Relaxed structures: Ga5AlP2Sb4

In Ga5AlP2Sb4, every P atom was replaced by N or As. Each began in the structure of Ga5AlP2Sb4, and the atoms and the lattice relaxed within its symmetry.

Ga5AlN2Sb4 (C2), relaxed in PBEsol (VASP):
{"group": "C2", "cell": {"a": 15.955, "b": 5.682, "c": 5.548, "beta": 90.29}, "sites": [["Al", "2a", 0, 0.5833, 0], ["Ga", "2b", 0, 0.2323, 0.5], ["Ga", "4c", 0.1476, 0.6233, 0.4157], ["Ga", "4c", 0.1502, 0.2166, 0.0798], ["N", "4c", 0.0648, 0.4181, 0.2445], ["Sb", "4c", 0.0853, 0.9148, 0.7534], ["Sb", "4c", 0.241, 0.4194, 0.7465]]}

Ga5AlAs2Sb4 (C2), relaxed in PBEsol (VASP):
{"group": "C2", "cell": {"a": 17.861, "b": 5.978, "c": 5.973, "beta": 90.01}, "sites": [["Al", "2a", 0, 0.6456, 0], ["As", "4c", 0.08, 0.4161, 0.2511], ["Ga", "2b", 0, 0.184, 0.5], ["Ga", "4c", 0.1628, 0.1778, 0.0195], ["Ga", "4c", 0.163, 0.6567, 0.4804], ["Sb", "4c", 0.0833, 0.9174, 0.7496], ["Sb", "4c", 0.2475, 0.4173, 0.7506]]}

Ga5AlAs2Sb4 (C2), held on the lattice of Ga5AlP2Sb4, relaxed in r2SCAN (VASP):
{"group": "C2", "cell": {"a": 17.634, "b": 5.923, "c": 5.909, "beta": 90.03}, "sites": [["Al", "2a", 0, 0.6453, 0], ["As", "4c", 0.0797, 0.4164, 0.2508], ["Ga", "2b", 0, 0.1842, 0.5], ["Ga", "4c", 0.1627, 0.1781, 0.0201], ["Ga", "4c", 0.1629, 0.6564, 0.4798], ["Sb", "4c", 0.0833, 0.9171, 0.7499], ["Sb", "4c", 0.2474, 0.4173, 0.7505]]}

Ga5AlAs2Sb4 (C2), held on the lattice of Ga5AlP2Sb4, relaxed in PBEsol (VASP):
{"group": "C2", "cell": {"a": 17.564, "b": 5.904, "c": 5.892, "beta": 90.01}, "sites": [["Al", "2a", 0, 0.6459, 0], ["As", "4c", 0.0796, 0.416, 0.2514], ["Ga", "2b", 0, 0.1836, 0.5], ["Ga", "4c", 0.1627, 0.1778, 0.0209], ["Ga", "4c", 0.163, 0.6567, 0.4789], ["Sb", "4c", 0.0836, 0.9174, 0.7495], ["Sb", "4c", 0.247, 0.4174, 0.7508]]}
